Relaxed structures: Ag2ZnSiO4

In Ag2ZnSiO4, one Si atom in 4 was replaced by Ga or Ge. All runs used one cell of 32 atoms, in which the atoms and the lattice relaxed.

Ga substituting for Si in Ag2ZnSiO4 (Pc), 1 in 4, relaxed in r2SCAN (VASP):
32
Lattice="5.3816 5.4803 -0.0746 -5.474 5.5727 -0.1242 -5.2792 -0.0799 6.9724" pbc="T T T"
Zn -0.009 1.007 -0.009
Ag 2.757 4.5 -0.026
Ag -2.646 4.601 0.056
O -0.378 4.718 0.157
O -0.334 10.147 0.243
O -0.46 7.747 1.382
O -0.613 2.032 1.507
Si 0.027 9.298 1.602
Ga 0.041 3.759 1.684
Ag -2.798 7.087 1.676
Ag -2.844 1.484 1.793
O 1.876 3.718 1.903
O -3.741 3.872 1.95
O -6.121 4.435 2.986
O -0.737 4.478 3.189
Ag -5.28 6.738 3.264
Ag 0.051 6.667 3.35
Zn -2.666 9.911 3.349
Zn -2.644 4.414 3.476
O -3.013 0.746 3.929
O -3.119 6.289 3.912
O -2.96 8.774 4.919
O -3.025 3.211 4.978
Ag -5.36 3.826 5.045
Ag -5.363 9.352 5.014
Si -2.585 1.655 5.235
Si -2.611 7.196 5.186
O -6.444 7.113 5.323
O -1.005 6.971 5.384
O -8.854 6.663 6.429
O -3.403 6.693 6.529
Zn -5.346 6.523 6.808

Ga substituting for Si in Ag2ZnSiO4 (Pc), 1 in 4, relaxed in PBEsol (VASP):
32
Lattice="5.3342 5.44 -0.0982 -5.4861 5.5907 -0.1835 -5.2384 -0.1049 6.8815" pbc="T T T"
Zn -0.026 0.991 0.01
Ag 2.732 4.504 -0.025
Ag -2.642 4.703 0.051
O -0.397 4.661 0.075
O -0.399 10.106 0.125
O -0.55 7.718 1.305
O -0.68 2.013 1.529
Si -0.027 9.276 1.503
Ga 0.007 3.751 1.634
Ag -2.778 7.124 1.603
Ag 2.413 6.871 1.677
O 1.85 3.659 1.853
O -3.732 3.845 1.856
O -6.098 4.495 2.922
Ag -5.133 6.779 3.033
O -0.742 4.512 3.133
Zn -2.688 9.872 3.242
Ag -0.016 6.676 3.269
Zn -2.649 4.389 3.388
O -3.021 0.731 3.835
O -3.2 6.23 3.878
O -2.968 8.756 4.839
Ag -5.322 9.232 4.795
O -2.978 3.202 4.919
Ag -5.286 3.702 4.885
Si -2.553 1.626 5.148
O -6.413 7.068 5.136
Si -2.637 7.167 5.12
O -1.026 6.906 5.29
O -8.849 6.637 6.277
O -3.427 6.672 6.477
Zn -5.38 6.45 6.647

Ge substituting for Si in Ag2ZnSiO4 (Pc), 1 in 4, relaxed in r2SCAN (VASP) (doubtful: two programs disagree under PBEsol):
32
Lattice="5.4811 5.4801 -0.0289 -5.4989 5.4978 -0.0301 -5.3707 -0.0281 7.0036" pbc="T T T"
Zn 0.019 1.01 -0.003
Ag 2.859 4.453 0.005
Ag -2.708 4.438 0.074
O -0.374 4.671 0.299
O -0.315 10.102 0.371
O -0.378 7.689 1.502
O -0.44 2.083 1.56
Ag -2.783 1.581 1.74
Ag -2.726 7.07 1.701
Si 0.057 9.254 1.727
Ge 0.059 3.762 1.752
O -3.813 3.878 2.029
O 1.8 3.851 1.985
O -6.229 4.363 3.054
O -0.766 4.412 3.167
Zn -2.694 4.431 3.52
Ag 0.135 6.64 3.522
Zn -2.645 9.92 3.488
Ag -5.347 6.578 3.566
O -3.044 6.323 3.913
O -3.035 0.816 3.953
O -3.059 3.263 5.037
O -3.01 8.761 5.013
Ag -5.399 3.797 5.151
Si -2.625 7.184 5.25
Ag -5.368 9.283 5.175
Si -2.638 1.697 5.282
O -1.021 7.021 5.51
O -6.528 7.078 5.506
O -8.945 6.637 6.564
O -3.453 6.633 6.552
Zn -5.363 6.539 6.959

Ge substituting for Si in Ag2ZnSiO4 (Pc), 1 in 4, relaxed in PBEsol (VASP) (doubtful: two programs disagree under PBEsol):
32
Lattice="5.4712 5.4425 -0.0293 -5.512 5.4829 -0.0876 -5.3358 -0.0542 6.8963" pbc="T T T"
Ag 2.896 4.477 0.042
Ag -2.672 4.467 0.098
O -0.368 4.603 0.226
O -0.32 10.015 0.27
O -0.446 7.621 1.464
O -0.488 2.044 1.557
Ag -2.779 6.993 1.624
Ag -2.811 1.537 1.69
Ge 0.057 3.72 1.707
Si 0.035 9.187 1.656
O 1.808 3.777 1.936
O -3.813 3.82 1.96
O -6.231 4.386 2.978
O -0.751 4.42 3.117
Zn -2.684 4.397 3.436
Ag 0.172 6.618 3.439
Zn -2.666 9.86 3.383
Ag -5.297 6.563 3.454
O -3.038 6.297 3.799
O -3.031 0.819 3.862
O -3.003 8.74 4.943
O -3.027 3.268 4.99
Ag -5.344 3.74 4.978
Ag -5.338 9.176 4.979
Si -2.613 1.686 5.207
Si -2.61 7.151 5.151
O -6.508 7.023 5.36
O -0.996 6.979 5.398
O -8.94 6.583 6.426
O -3.444 6.566 6.446
Zn -5.362 6.458 6.816
Zn -5.34 0.935 6.884
